Relaxed structures from a DFT study of interstitial Ru in Y3Al5O12 (Ia-3d)

They can include metastable forms and reference structures, such as a clean host or a free molecule. Learned potentials proposed many of the starting structures, and made any amorphous part.

A periodic cell (Al40O96RuY24, charge +1, atomic moments summing to 1 μB), relaxed in r2SCAN:
161
Lattice="0 0 -12.0104 0 12.0104 0 12.0104 0 0" pbc="T T T"
Al 12.007 0.007 -12.008
Y 3.03 1.485 -11.976
Al 9.036 1.483 -11.964
Y 9.007 4.516 -11.992
Y 2.983 7.536 -11.996
Al 2.997 10.525 -11.986
Y 9.009 10.497 -11.996
Al 6.022 11.966 -11.961
O 6.598 4.206 -11.686
O 5.387 1.78 -11.626
O 0.605 7.794 -11.639
O 11.412 10.235 -11.63
O 7.804 0.377 -11.356
O 4.206 5.632 -11.447
O 10.215 6.379 -11.409
O 1.794 11.678 -11.397
O 2.446 3.379 -10.871
O 9.621 2.642 -10.778
O 8.398 8.624 -10.789
O 3.604 9.386 -10.786
Y 0.002 3.015 -10.518
Al 5.99 3.022 -10.513
Y 6.013 8.985 -10.497
Al 12.006 9.01 -10.509
O 0.373 5.397 -10.251
O 11.643 0.62 -10.225
O 6.353 6.572 -10.209
O 5.633 11.395 -10.204
O 3.376 1.233 -9.61
O 8.619 4.79 -9.615
O 2.632 7.229 -9.614
O 9.379 10.793 -9.615
O 7.199 2.418 -9.371
O 4.782 3.627 -9.377
O 10.787 8.405 -9.386
O 1.215 9.62 -9.384
Y 1.498 0.005 -9.005
Al 4.502 0.008 -9.004
Al 3.007 3.022 -9.026
Al 9.001 3.012 -9.011
Al 1.482 6.024 -9.031
Y 4.485 6.013 -9.008
Al 7.485 5.988 -8.981
Y 10.494 6.022 -9.035
Al 3.003 9.018 -9.004
Al 9.005 9.004 -9.011
Y 7.504 12.001 -9
Al 10.511 12.009 -9.019
O 1.23 2.423 -8.666
O 10.795 3.617 -8.65
O 4.788 8.4 -8.634
O 7.223 9.617 -8.645
O 9.377 1.217 -8.414
O 2.611 4.802 -8.426
O 8.62 7.212 -8.403
O 3.369 10.808 -8.406
O 5.629 0.616 -7.794
O 0.332 6.633 -7.838
O 11.643 11.415 -7.798
O 6.349 5.369 -7.745
Al 0.006 3.011 -7.536
Y 5.99 3.009 -7.511
Al 6.006 9.021 -7.517
Y 12.007 9.015 -7.518
O 3.604 2.678 -7.2
O 8.407 3.386 -7.237
O 2.419 8.656 -7.225
O 9.617 9.37 -7.232
O 1.8 0.375 -6.619
O 10.212 5.649 -6.627
O 4.222 6.354 -6.595
O 7.808 11.608 -6.634
O 11.422 1.792 -6.399
O 0.583 4.233 -6.396
O 6.627 7.81 -6.404
O 5.399 10.233 -6.383
Y 9.05 1.474 -6.073
Y 2.9 4.564 -6.057
Al 0.016 0 -6.011
Al 3.011 1.508 -6.012
Al 9.01 4.511 -6.029
Al 11.974 6.044 -6.043
Al 6.012 6.057 -5.985
Al 3.006 7.518 -6.005
Y 8.999 7.512 -6.019
Y 3.02 10.509 -6.016
Al 9.026 10.498 -6.014
Al 6.021 12 -6.026
O 6.745 1.756 -5.76
O 11.36 7.819 -5.652
O 0.614 10.229 -5.643
O 1.692 6.459 -5.518
O 4.235 0.391 -5.405
O 5.378 4.137 -5.385
O 7.779 5.618 -5.412
O 10.236 11.639 -5.41
O 2.307 2.606 -4.782
O 9.627 3.366 -4.824
O 3.614 8.62 -4.764
O 8.413 9.379 -4.794
Y 11.9 3.053 -4.557
Al 6.345 2.856 -4.5
Al 11.989 9.021 -4.522
Y 6.065 9.055 -4.514
O 0.37 0.597 -4.218
O 11.629 5.435 -4.237
O 5.74 6.766 -4.241
O 6.394 11.405 -4.226
O 3.328 5.436 -3.922
O 8.609 1.225 -3.615
O 9.363 7.221 -3.612
O 2.647 10.782 -3.639
Ru 4.459 3.861 -3.388
O 1.197 8.437 -3.379
O 10.789 9.615 -3.378
O 5.308 1.996 -3.348
O 7.387 3.651 -3.347
Al 9.071 3.009 -2.994
Y 7.524 5.995 -2.994
Al 10.509 6.028 -3.004
Y 1.464 6.152 -3.044
Al 4.53 6.389 -3.035
Al 9.014 9.005 -2.997
Al 2.985 9.065 -2.981
Al 1.458 11.907 -3.022
Y 4.547 11.924 -2.96
Al 7.525 11.984 -2.998
Y 10.492 12.003 -3.015
Al 2.531 2.732 -2.95
O 10.774 2.361 -2.656
O 1.071 3.641 -2.647
O 7.24 8.427 -2.612
O 4.817 9.62 -2.623
O 2.586 1.089 -2.358
O 9.438 4.79 -2.372
O 8.662 10.785 -2.398
O 3.335 7.386 -2.274
O 5.57 5.54 -1.856
O 11.623 6.646 -1.786
O 0.331 11.384 -1.788
O 6.465 0.474 -1.687
Y 6.22 2.802 -1.47
Al 11.909 3.002 -1.486
Al 6.031 9.018 -1.479
Y 11.983 9.024 -1.487
O 3.569 3.385 -1.409
O 8.474 2.61 -1.194
O 9.616 8.638 -1.207
O 2.352 9.454 -1.203
O 1.777 5.643 -0.664
O 10.228 0.363 -0.595
O 7.781 6.365 -0.611
O 4.232 11.634 -0.582
O 0.595 1.804 -0.397
O 11.373 4.227 -0.359
O 5.407 7.805 -0.354
O 6.636 10.2 -0.32
Al 3.009 4.521 -0.095
Al 5.983 6.006 -0.02
Al 12.006 6.015 -0.015
Al 8.995 7.505 -0.004

A periodic cell (Al40O96RuY24, charge +3, atomic moments summing to 1 μB), relaxed in r2SCAN:
161
Lattice="0 0 -12.0104 0 12.0104 0 12.0104 0 0" pbc="T T T"
Al 5.986 0.016 -12.006
Al 9.016 1.498 -11.987
Al 3.004 4.498 -12.003
O 0.629 7.771 -11.692
O 5.375 1.796 -11.639
O 6.626 4.214 -11.636
O 7.771 0.389 -11.418
O 4.219 5.621 -11.399
O 10.235 6.39 -11.398
O 1.776 11.652 -11.412
O 11.418 10.293 -11.316
O 9.613 2.642 -10.764
O 2.388 3.36 -10.774
O 8.355 8.594 -10.82
O 3.599 9.367 -10.794
Y 0.051 3.108 -10.581
Al 5.989 3.009 -10.516
Al 0.118 8.862 -10.48
Y 5.983 8.99 -10.508
O 11.606 0.622 -10.27
O 0.341 5.396 -10.209
O 6.362 6.591 -10.22
O 5.658 11.398 -10.226
O 9.221 10.708 -9.726
Al 10.87 11.082 -9.736
O 3.405 1.202 -9.604
O 8.668 4.801 -9.581
O 2.62 7.202 -9.615
O 7.19 2.406 -9.375
O 4.782 3.613 -9.372
O 10.814 8.463 -9.376
O 1.262 9.577 -9.362
Al 3.054 2.987 -9.011
Al 8.892 3.043 -9.015
Al 1.499 5.998 -9.003
Y 4.499 5.984 -9.006
Al 7.487 5.996 -9.002
Y 10.486 6.069 -9.017
Al 3.041 8.967 -8.994
Al 8.915 8.964 -9.013
Y 1.654 11.919 -9.038
Al 4.561 12.006 -9.001
Y 7.53 11.983 -9.001
O 1.176 2.306 -8.617
O 10.842 3.46 -8.588
O 4.785 8.367 -8.632
O 7.187 9.589 -8.628
Ru 11.181 1.356 -8.425
O 2.559 4.731 -8.392
O 8.63 7.214 -8.413
O 3.428 10.779 -8.398
O 9.27 1.251 -8.343
O 11.599 11.322 -8.101
O 5.658 0.611 -7.781
O 6.367 5.39 -7.787
O 0.361 6.615 -7.793
Y 5.987 2.998 -7.49
Al 0.202 3.249 -7.457
Y 0.032 8.943 -7.473
Al 5.986 8.986 -7.492
O 9.614 9.368 -7.257
O 3.571 2.627 -7.216
O 8.382 3.386 -7.204
O 2.405 8.633 -7.211
O 1.742 0.34 -6.618
O 10.251 5.619 -6.63
O 4.219 6.367 -6.611
O 7.779 11.63 -6.599
O 11.477 1.834 -6.485
O 6.619 7.786 -6.363
O 5.381 10.21 -6.37
O 0.689 4.315 -6.256
Al 2.977 1.489 -6.001
Al 9.021 4.509 -5.997
Al 6.015 6.004 -5.998
Al 0.007 6.054 -5.952
Al 3.022 7.508 -5.991
Y 8.994 7.512 -5.992
Y 3.032 10.49 -5.989
Al 9.03 10.516 -6.048
Al 5.988 11.992 -6.005
Y 8.879 1.51 -5.933
Y 3.053 4.52 -5.938
Al 0.049 11.982 -5.882
O 0.566 10.223 -5.659
O 6.594 1.78 -5.618
O 5.399 4.215 -5.627
O 11.398 7.801 -5.618
O 10.257 11.691 -5.49
O 4.196 0.362 -5.411
O 7.807 5.638 -5.391
O 1.796 6.415 -5.363
O 2.369 2.613 -4.783
O 9.638 3.358 -4.793
O 3.611 8.645 -4.778
O 8.435 9.4 -4.805
Al 5.992 3.003 -4.488
Y 12.003 3.037 -4.456
Y 6.01 9.009 -4.497
Al 11.995 9.018 -4.491
O 0.354 0.619 -4.188
O 11.627 5.413 -4.201
O 5.632 6.607 -4.213
O 6.351 11.403 -4.219
O 8.628 1.208 -3.607
O 3.367 4.784 -3.598
O 9.376 7.238 -3.6
O 2.608 10.794 -3.615
O 4.774 2.395 -3.367
O 7.225 3.595 -3.371
O 1.191 8.419 -3.354
O 10.794 9.652 -3.368
Y 4.493 -0.001 -2.999
Al 7.475 0.004 -3.008
Y 10.472 0.005 -2.984
Al 2.997 2.996 -2.995
Al 9.003 3.01 -2.989
Y 1.502 6.013 -2.996
Al 4.503 6.003 -2.994
Y 7.499 6.006 -3.002
Al 10.496 6.019 -2.993
Al 3.001 9.01 -2.999
Al 9.006 9.014 -3.021
Al 1.499 12.005 -2.982
O 10.79 2.384 -2.628
O 1.199 3.621 -2.646
O 7.227 8.418 -2.626
O 4.774 9.614 -2.63
O 2.614 1.212 -2.377
O 9.379 4.789 -2.397
O 3.363 7.22 -2.393
O 8.616 10.802 -2.408
O 6.358 0.61 -1.786
O 5.635 5.39 -1.783
O 11.635 6.629 -1.787
O 0.354 11.382 -1.765
Y 6.005 3.002 -1.501
Al 11.998 3.025 -1.522
Y 0.006 9.001 -1.521
Al 5.983 8.995 -1.508
O 8.426 2.625 -1.206
O 3.593 3.368 -1.21
O 9.651 8.668 -1.204
O 2.376 9.382 -1.212
O 10.227 0.324 -0.57
O 1.778 5.617 -0.592
O 7.801 6.366 -0.62
O 4.209 11.641 -0.599
O 0.603 1.823 -0.386
O 11.395 4.234 -0.39
O 5.394 7.78 -0.371
O 6.577 10.224 -0.38
Al 0.046 0.078 -0.088
Y 8.828 10.486 -0.087
Y 3.038 1.506 -0.016
Y 8.996 4.505 -0.013
Al 6.01 5.995 0
Al 12.002 6.005 -0.033
Y 3.036 7.49 -0.028
Al 9.012 7.501 -0.021
Al 3.005 10.502 -0.004

A periodic cell (Al40O96RuY24, charge +5, atomic moments summing to 2.8 μB), relaxed in r2SCAN:
161
Lattice="0 0 -12.0104 0 12.0104 0 12.0104 0 0" pbc="T T T"
Al 5.991 0.026 -12.005
Al 9.018 1.525 -11.97
Al 3.008 4.505 -12.003
O 0.615 7.814 -11.664
O 5.368 1.806 -11.626
O 6.633 4.229 -11.621
O 7.778 0.412 -11.397
O 4.221 5.623 -11.384
O 10.23 6.401 -11.412
O 1.765 11.674 -11.401
O 11.43 10.41 -11.238
O 2.395 3.34 -10.77
O 8.374 8.629 -10.806
O 3.579 9.383 -10.781
O 9.613 2.689 -10.738
Y 0.042 3.119 -10.705
Al 5.982 3.026 -10.516
Al 0.1 8.933 -10.469
Y 5.998 9.009 -10.508
O 0.315 5.402 -10.251
O 11.581 0.806 -10.157
O 6.365 6.609 -10.205
O 5.683 11.4 -10.214
O 9.232 10.755 -9.679
Al 10.841 11.243 -9.728
O 3.427 1.181 -9.604
O 8.682 4.835 -9.571
O 2.66 7.201 -9.621
O 7.182 2.406 -9.372
O 4.769 3.647 -9.361
O 10.822 8.455 -9.368
O 1.246 9.611 -9.319
Al 3.122 2.924 -9.064
Al 8.834 3.099 -9.057
Al 1.466 6.082 -9.106
Y 4.548 6.022 -9.024
Al 7.495 6.025 -8.985
Y 10.464 6.133 -9.047
Al 3.06 8.978 -8.985
Al 8.927 8.997 -8.996
Y 1.699 11.895 -9.048
Al 4.586 11.99 -8.988
Y 7.521 12.003 -9.004
O 1.154 2.202 -8.576
O 11.063 3.486 -8.565
O 4.799 8.371 -8.634
O 7.198 9.615 -8.619
O 9.419 1.333 -8.359
O 2.237 4.607 -8.425
O 8.626 7.247 -8.401
O 3.449 10.774 -8.388
Ru 11.261 1.504 -8.254
O 11.57 11.532 -8.057
O 5.665 0.631 -7.779
Al 0.725 3.779 -7.839
O 6.377 5.377 -7.792
O 0.363 6.554 -7.817
Y 5.989 3.004 -7.467
Y 0.042 8.879 -7.459
Al 6 8.994 -7.489
O 9.654 9.387 -7.251
O 3.526 2.651 -7.239
O 8.424 3.365 -7.239
O 2.407 8.612 -7.225
O 4.196 6.322 -6.662
O 1.732 0.314 -6.608
O 10.257 5.625 -6.648
O 7.806 11.655 -6.632
O 11.362 1.671 -6.412
O 6.608 7.775 -6.37
O 5.397 10.218 -6.37
O 0.675 4.258 -6.227
Al 2.964 1.478 -6.013
Al 9.042 4.504 -6.018
Al 6.022 5.999 -6.002
Al 3.022 7.485 -6.007
Y 8.991 7.506 -5.986
Y 3.05 10.477 -5.979
Al 9.023 10.509 -6.037
Al 5.992 11.995 -6.003
Y 8.868 1.501 -5.863
Al 12.001 6.016 -5.921
Y 3.093 4.507 -5.822
Al 0.051 11.914 -5.83
O 0.565 10.178 -5.677
O 6.6 1.787 -5.615
O 5.404 4.208 -5.616
O 11.407 7.766 -5.62
O 4.202 0.367 -5.429
O 7.813 5.622 -5.41
O 1.801 6.384 -5.369
O 10.244 11.648 -5.419
O 2.391 2.59 -4.772
O 9.636 3.359 -4.801
O 3.616 8.62 -4.792
O 8.415 9.391 -4.808
Al 5.999 2.998 -4.471
Y 12.009 3.009 -4.517
Y 6.013 9.005 -4.496
Al 11.991 8.988 -4.491
O 0.366 0.596 -4.178
O 11.624 5.397 -4.192
O 5.626 6.594 -4.224
O 6.364 11.415 -4.223
O 8.621 1.215 -3.595
O 3.381 4.778 -3.578
O 9.375 7.238 -3.603
O 2.615 10.784 -3.628
O 4.779 2.389 -3.353
O 7.229 3.598 -3.36
O 1.2 8.405 -3.361
O 10.797 9.636 -3.373
Al 7.476 0.005 -2.995
Y 10.472 -0.001 -2.985
Al 3 2.977 -2.986
Al 9.008 3.018 -2.987
Y 1.503 6.003 -2.994
Al 4.511 6.01 -2.982
Y 7.501 6.008 -3.009
Al 10.494 6.019 -2.994
Al 3.009 9.004 -3.008
Al 9.007 9.014 -3.018
Al 1.511 11.987 -2.978
Y 4.501 12.004 -3.008
O 10.784 2.372 -2.66
O 1.209 3.613 -2.678
O 7.23 8.418 -2.621
O 4.778 9.614 -2.634
O 2.621 1.196 -2.363
O 9.375 4.796 -2.393
O 3.364 7.22 -2.387
O 8.622 10.806 -2.399
O 6.358 0.614 -1.775
O 5.64 5.399 -1.773
O 11.639 6.643 -1.795
O 0.355 11.366 -1.764
Al 11.993 3.023 -1.581
Y 6.014 3.01 -1.496
Y 0.019 8.991 -1.544
Al 5.988 9.003 -1.506
O 8.435 2.636 -1.197
O 3.59 3.372 -1.207
O 9.668 8.691 -1.191
O 2.378 9.391 -1.217
O 1.775 5.631 -0.575
O 7.797 6.394 -0.61
O 4.212 11.641 -0.585
O 10.244 0.352 -0.52
O 0.598 1.822 -0.422
O 11.393 4.24 -0.445
O 5.392 7.793 -0.36
O 6.584 10.236 -0.377
Al 0.059 0.079 -0.118
Al 11.99 6.036 -0.055
Y 8.828 10.506 -0.087
Y 3.052 1.502 -0.047
Y 8.984 4.536 -0.045
Al 6.013 6.009 -0.003
Y 3.051 7.507 -0.046
Al 9.012 7.529 -0.017
Al 2.998 10.509 -0.003

A periodic cell (Al40O96RuY24), relaxed in r2SCAN:
161
Lattice="0 0 -12.0104 0 12.0104 0 12.0104 0 0" pbc="T T T"
Al 5.899 0.045 -11.977
Al 9.019 1.553 -11.993
Y 9.011 4.51 -12.004
Al 0.001 5.995 -12.008
Al 5.994 5.986 -11.996
Y 2.992 7.504 -12.003
Al 8.985 7.474 -11.988
Al 2.992 10.53 -11.999
O 5.372 1.81 -11.659
O 6.61 4.207 -11.64
O 0.66 7.74 -11.631
O 11.839 10.307 -11.593
O 7.734 0.471 -11.377
O 4.21 5.627 -11.399
O 10.218 6.338 -11.403
O 1.855 11.733 -11.388
Ru 9.909 9.621 -11.306
O 9.628 2.658 -10.784
O 2.401 3.379 -10.794
O 3.593 9.384 -10.789
O 8.258 8.473 -10.683
Y 0.009 3.012 -10.505
Al 6.01 2.998 -10.504
Al 0.066 8.913 -10.459
Y 5.988 8.982 -10.492
O 11.628 0.631 -10.238
O 0.372 5.387 -10.21
O 6.355 6.572 -10.207
O 5.626 11.415 -10.218
O 3.393 1.226 -9.597
O 8.639 4.785 -9.605
O 2.638 7.21 -9.599
O 9.482 10.686 -9.481
O 7.223 2.396 -9.373
O 4.797 3.604 -9.378
O 1.241 9.58 -9.324
O 10.865 8.278 -9.244
Al 4.508 0.006 -8.991
Al 3.012 2.997 -9.005
Al 9.01 3 -9.01
Al 1.511 5.987 -8.996
Y 4.5 5.985 -8.999
Al 7.5 5.984 -8.997
Y 10.519 5.985 -8.976
Al 3.008 9.001 -8.988
Y 1.517 12.003 -9.037
Y 7.53 11.97 -9.022
Al 10.547 12.004 -8.999
Al 8.975 8.936 -8.89
O 1.225 2.395 -8.641
O 10.8 3.592 -8.628
O 4.786 8.39 -8.638
O 7.213 9.615 -8.602
O 9.377 1.19 -8.428
O 2.643 4.773 -8.396
O 3.383 10.797 -8.394
O 8.618 7.181 -8.334
O 5.665 0.598 -7.801
O 6.368 5.38 -7.782
O 0.408 6.571 -7.756
O 11.681 11.406 -7.792
Al 0.015 2.995 -7.506
Y 6.009 2.999 -7.507
Y 0.029 8.984 -7.46
Al 5.987 8.993 -7.496
O 3.622 2.634 -7.22
O 8.412 3.365 -7.227
O 2.416 8.63 -7.197
O 9.622 9.339 -7.175
O 1.795 0.37 -6.618
O 10.241 5.622 -6.6
O 4.218 6.369 -6.6
O 7.8 11.635 -6.603
O 11.404 1.784 -6.382
O 0.621 4.206 -6.369
O 6.587 7.776 -6.373
O 5.383 10.215 -6.383
Al 5.989 -0.001 -6.035
Al 3.002 1.504 -6.014
Y 9.026 1.502 -6.033
Y 3.01 4.5 -6.002
Al 9.012 4.5 -6.013
Al 0.018 5.995 -5.99
Al 6.003 5.996 -6.001
Al 3.008 7.498 -5.984
Y 9.015 7.476 -6.001
Y 3.002 10.509 -6.001
Al 9.009 10.496 -5.998
Al 0.018 12.009 -6.024
O 6.614 1.786 -5.634
O 5.398 4.215 -5.629
O 11.422 7.776 -5.604
O 0.618 10.225 -5.607
O 4.211 0.373 -5.419
O 7.791 5.622 -5.4
O 1.799 6.366 -5.374
O 10.233 11.634 -5.416
O 2.412 2.634 -4.792
O 9.632 3.385 -4.806
O 3.602 8.637 -4.777
O 8.372 9.319 -4.84
Y 0.014 3.017 -4.512
Al 6.01 3.005 -4.506
Al 0.015 9 -4.481
Y 5.991 9.003 -4.515
O 6.317 11.413 -4.276
O 0.387 0.627 -4.247
O 11.647 5.398 -4.205
O 5.642 6.611 -4.203
O 8.651 1.283 -3.663
O 3.379 4.787 -3.609
O 9.37 7.211 -3.608
O 2.634 10.807 -3.61
O 4.811 2.384 -3.363
O 7.222 3.623 -3.376
O 10.798 9.603 -3.372
O 1.217 8.404 -3.338
Al 7.477 0.089 -3.184
Y 10.545 0.046 -3.067
Al 9.021 8.983 -3.097
Al 1.509 0.022 -3.022
Al 3.01 3.008 -3.007
Al 9.022 3.032 -3.019
Y 1.504 6.009 -2.988
Al 4.502 5.999 -2.997
Y 7.504 5.997 -2.995
Al 10.517 6.01 -2.995
Al 2.986 9.01 -2.995
Y 4.498 12.006 -3.004
O 8.633 10.828 -2.781
O 10.805 2.424 -2.658
O 4.762 9.61 -2.654
O 1.223 3.613 -2.64
O 7.21 8.444 -2.612
O 2.641 1.227 -2.41
O 9.378 4.799 -2.402
O 3.38 7.22 -2.387
O 6.451 0.547 -1.805
O 5.635 5.389 -1.784
O 11.638 6.616 -1.777
O 0.364 11.456 -1.818
Al 0 3.021 -1.514
Y 6.015 3.023 -1.509
Al 5.92 8.962 -1.513
Y 11.99 9.045 -1.452
O 8.402 2.657 -1.223
O 3.615 3.39 -1.228
O 9.56 8.626 -1.239
O 2.403 9.394 -1.207
O 10.188 0.436 -0.697
O 1.788 5.621 -0.617
O 7.776 6.355 -0.613
Y 8.497 10.844 -0.637
O 4.192 11.676 -0.632
O 0.608 1.814 -0.381
O 11.406 4.219 -0.373
O 5.384 7.758 -0.359
O 6.402 10.216 -0.365
Al 0.022 0.06 -0.025
Y 2.999 1.536 -0.006
Al 3.003 4.505 -0.004

A periodic cell (Al20O48RuY12), relaxed in r2SCAN:
81
Lattice="6.0052 6.0052 -6.0052 6.0052 6.0052 6.0052 6.0052 -6.0052 -6.0052" pbc="T T T"
Al 11.986 -0.006 -11.959
O 11.735 0.711 -10.21
Al 10.559 0.221 -8.981
Al 8.999 3.004 -8.971
O 13.251 2.415 -8.614
O 9.371 1.307 -8.272
Al 12.024 2.982 -7.483
O 8.365 3.406 -7.21
O 7.788 -0.426 -6.674
O 6.588 -4.235 -6.404
O 11.407 1.793 -6.327
O 12.577 4.205 -6.341
Al 9.028 -1.537 -6.107
Y 9.026 1.468 -6.021
Al 8.982 4.492 -5.99
Y 14.877 4.501 -6.008
Al 11.965 5.992 -5.993
O 6.726 1.727 -5.726
O 10.208 -0.414 -5.43
O 7.779 5.633 -5.393
O 13.662 6.461 -5.45
O 8.442 -2.664 -4.863
O 14.103 2.483 -4.842
O 9.588 3.351 -4.787
Y 6.043 -3.005 -4.494
Al 6.294 2.847 -4.482
Y 11.858 3.036 -4.522
O 6.393 -0.651 -4.238
O 12.329 0.492 -4.168
O 11.607 5.408 -4.207
O 15.318 5.446 -3.992
O 8.603 1.196 -3.594
O 9.364 7.212 -3.584
Ru 4.382 3.823 -3.477
O 5.29 1.965 -3.326
O 7.362 3.635 -3.342
O 13.186 8.401 -3.345
Al 14.521 2.673 -3.061
Y 4.53 -0.091 -2.976
Al 7.489 -0.037 -3
Y 10.464 -0.036 -2.984
Al 9.038 2.982 -2.959
Y 7.525 5.973 -2.963
Al 10.498 6.006 -2.978
Y 13.487 6.105 -3.029
Al 9.009 8.991 -2.999
O 4.808 -2.423 -2.616
O 10.751 2.331 -2.622
O 13.078 3.599 -2.641
O 8.627 -1.252 -2.415
O 2.545 1.058 -2.363
O 9.432 4.764 -2.357
O 11.608 6.616 -1.764
O 6.405 0.458 -1.722
O 5.678 5.586 -1.747
Y 6.127 2.876 -1.481
Al 11.91 2.975 -1.476
Y 11.958 8.988 -1.464
O 3.596 3.357 -1.411
O 8.456 2.602 -1.181
O 9.606 8.645 -1.162
O 4.192 -0.392 -0.588
O 10.201 0.311 -0.579
O 7.82 6.316 -0.585
O 11.373 4.197 -0.344
Y 2.995 1.47 0.003
Y 9.012 4.474 0.029
Al 6.016 5.988 0.027
Al 12.016 5.969 -0.01
Al 8.993 7.477 0.015
Al 9.004 1.456 0.061
O 5.308 1.791 0.374
O 6.611 4.178 0.375
O 10.228 6.369 0.628
O 11.406 10.145 0.564
O 9.617 2.588 1.266
Al 5.968 2.985 1.504
O 8.63 4.728 2.396
O 4.771 3.583 2.653
Al 7.434 5.838 3.028
O 6.309 5.31 4.284

A periodic cell (Al20O48RuY12, charge +1, atomic moments summing to 1 μB), relaxed in r2SCAN:
81
Lattice="6.0052 6.0052 -6.0052 6.0052 6.0052 6.0052 6.0052 -6.0052 -6.0052" pbc="T T T"
O 11.667 0.625 -10.196
Al 10.506 -0.003 -9.02
Al 9.006 3.01 -8.99
Al 14.96 2.952 -9.014
O 13.205 2.421 -8.642
O 9.395 1.205 -8.395
Al 11.989 3.023 -7.524
O 8.375 3.347 -7.239
O 7.788 -0.368 -6.613
O 6.516 -4.236 -6.455
O 11.379 1.812 -6.398
O 12.618 4.218 -6.395
Al 12 0.068 -6.149
Al 8.978 4.497 -6.052
Al 8.978 -1.537 -6.048
Y 9.009 1.492 -6.013
Y 14.988 4.479 -5.991
Al 6 5.976 -5.919
O 6.604 1.78 -5.651
O 10.277 -0.456 -5.564
O 7.76 5.628 -5.462
O 13.734 6.363 -5.373
O 8.37 -2.643 -4.813
O 14.387 2.633 -4.782
O 9.578 3.401 -4.815
Y 5.984 -3.006 -4.512
Al 5.993 2.992 -4.528
Y 11.998 3.078 -4.522
O 6.388 -0.607 -4.231
O 12.325 0.774 -4.17
O 11.607 5.406 -4.224
O 9.272 7.133 -3.66
O 8.618 1.285 -3.632
O 15.394 4.788 -3.624
O 4.785 2.388 -3.394
O 7.186 3.637 -3.388
O 13.279 8.31 -3.376
Y 4.504 -0.002 -3.017
Al 7.536 -0.016 -3.043
Al 8.94 3.13 -3.048
Y 7.49 6.013 -3.014
Al 10.47 6.007 -3.012
Y 13.51 5.984 -2.988
O 4.78 -2.383 -2.647
O 10.777 2.717 -2.627
O 13.256 3.64 -2.642
O 8.745 -1.161 -2.401
Y 10.357 0.64 -2.424
O 2.632 1.223 -2.391
O 9.305 4.835 -2.359
O 6.396 0.57 -1.824
O 5.649 5.385 -1.825
O 11.615 6.586 -1.791
Y 5.978 2.981 -1.542
Al 12.058 3.127 -1.485
Y 11.972 8.949 -1.522
O 8.454 2.564 -1.224
O 3.603 3.341 -1.237
O 9.559 8.628 -1.211
O 4.202 -0.4 -0.643
O 7.757 6.383 -0.574
O 10.187 0.384 -0.32
O 11.407 4.254 -0.328
Al 5.984 -0.037 -0.045
Y 3.005 1.478 -0.013
Y 9.018 4.515 -0.004
Al 12.001 6.017 0.008
Al 8.987 7.506 0.015
Al 8.921 1.527 0.138
O 5.391 1.715 0.257
O 6.658 4.133 0.346
O 11.392 10.209 0.352
O 10.207 6.382 0.608
O 9.597 2.679 1.251
Al 6.09 2.772 1.44
Ru 5.372 4.949 2.171
O 8.623 4.811 2.402
O 4.73 3.073 2.567
Al 7.504 6.039 3.005
Al 9.01 9.005 2.99
O 6.303 5.362 4.167

A periodic cell (Al20O48RuY12, charge +1, atomic moments summing to 1 μB), relaxed in r2SCAN:
81
Lattice="6.0052 6.0052 -6.0052 6.0052 6.0052 6.0052 6.0052 -6.0052 -6.0052" pbc="T T T"
O 11.609 0.434 -10.187
Al 10.482 -0.078 -8.931
O 13.187 2.425 -8.675
O 9.42 1.243 -8.411
Al 12.039 3.068 -7.478
O 8.351 3.407 -7.174
O 7.946 -0.318 -6.587
O 11.453 1.844 -6.365
O 6.559 -4.142 -6.303
O 12.638 4.259 -6.349
Al 9.345 -1.412 -6.086
Al 12.072 0.069 -5.971
Y 9.029 1.564 -5.969
Y 15.017 4.528 -5.983
Al 8.998 4.55 -5.984
Al 6.006 5.962 -5.987
Al 12.008 6.02 -5.981
Ru 7.134 -2.179 -5.665
O 6.6 1.806 -5.621
O 10.344 -0.222 -5.353
O 7.791 5.691 -5.383
O 13.776 6.371 -5.382
O 8.938 -2.549 -4.771
O 14.405 2.661 -4.774
O 9.606 3.415 -4.781
Al 5.998 3.019 -4.492
Y 12.014 3.035 -4.496
Y 5.522 -3.404 -4.261
O 6.389 -0.575 -4.27
O 12.435 0.661 -4.189
O 11.637 5.419 -4.188
O 8.622 1.23 -3.619
O 15.344 4.78 -3.578
O 9.381 7.236 -3.553
O 4.798 2.383 -3.383
O 7.212 3.635 -3.375
O 13.197 8.386 -3.311
Y 4.491 0.02 -2.972
Al 7.512 0.004 -3.013
Y 10.519 0.019 -3
Al 3.004 2.999 -2.997
Al 8.987 3.019 -3.014
Y 7.527 6.006 -2.981
Al 10.504 6.007 -2.972
Y 13.504 6.027 -2.999
Al 9.056 9.033 -2.961
Al 14.902 9.055 -2.925
O 10.748 2.371 -2.676
O 13.194 3.596 -2.626
O 4.715 -2.346 -2.519
O 8.641 -1.197 -2.382
O 9.36 4.796 -2.386
O 2.65 1.248 -2.344
O 6.375 0.597 -1.796
O 11.643 6.613 -1.753
O 5.638 5.407 -1.724
Al 11.91 2.995 -1.557
Y 6.036 2.985 -1.502
Y 12.006 9.03 -1.471
O 3.732 3.387 -1.274
O 8.388 2.647 -1.229
O 9.601 8.659 -1.192
O 4.224 -0.339 -0.575
O 7.802 6.405 -0.607
O 10.224 0.423 -0.547
O 11.245 4.248 -0.449
Y 3.074 1.537 0.047
Al 8.933 1.505 -0.015
Y 8.949 4.527 0.018
Al 11.902 6.136 0.02
Al 8.99 7.543 0.022
O 5.431 1.804 0.394
O 6.614 4.234 0.395
O 11.392 10.22 0.368
O 10.185 6.405 0.642
O 9.405 2.646 1.251
Al 6.015 3.025 1.538
O 8.614 4.817 2.446
O 4.877 3.662 2.731
Al 7.515 6.057 3.049
O 6.374 5.478 4.259
